Crystal record: Ta4SnSe10 (R3m)

The starting structure is that of Ta4MoSe10 (R3m), with Mo replaced by Sn.

PBE+D3(BJ): plane-wave DFT (VASP), gave the structure

Computing times, on virtual CPUs of a shared server
Method | k-points | One run
PBE+D3(BJ) (VASP) | 11×11×11 | 4.3 min on 16 CPUs
One run is the wall time to compute the 15-atom cell from scratch, at fixed geometry with those k-points, plus any analysis of its bands, orbitals and charges, which differs between methods.

The density of states is a broadened average over interpolated bands, and can be 20% or more from the value at the Fermi level itself. The k-mesh alone can make changes of about 3% in the density of states, so its trend here is hardly resolved.

Formation energy (eV/atom): PBE+D3(BJ) gives −0.635
Volume per atom (Å³): PBE+D3(BJ) gives 21.91
Density of states within 0.4 eV of E_F (states/eV per atom): PBE+D3(BJ) gives 0.62

It has no band gap in PBE+D3(BJ), and the states at the Fermi level are mainly Ta d and Se p.

The crystal is trigonal (R3m). Its primitive cell in fractional coordinates:
a, b, c = 3.479, 3.479, 31.418 Å; α, β, γ = 93.17°, 93.17°, 60°
Se 0.884 0.884 0.6521
Se 0.2838 0.2838 0.8514
Se 0.6862 0.6862 0.0585
Se 0.0847 0.0847 0.2541
Se 0.4844 0.4844 0.4531
Se 0.0494 0.0494 0.1481
Se 0.449 0.449 0.347
Se 0.8487 0.8487 0.546
Se 0.2484 0.2484 0.7452
Se 0.6478 0.6478 0.9434
Sn 0.0003 0.0003 0.0009
Ta 0.4003 0.4003 0.201
Ta 0.8 0.8 0.3999
Ta 0.1996 0.1996 0.5989
Ta 0.5994 0.5994 0.7983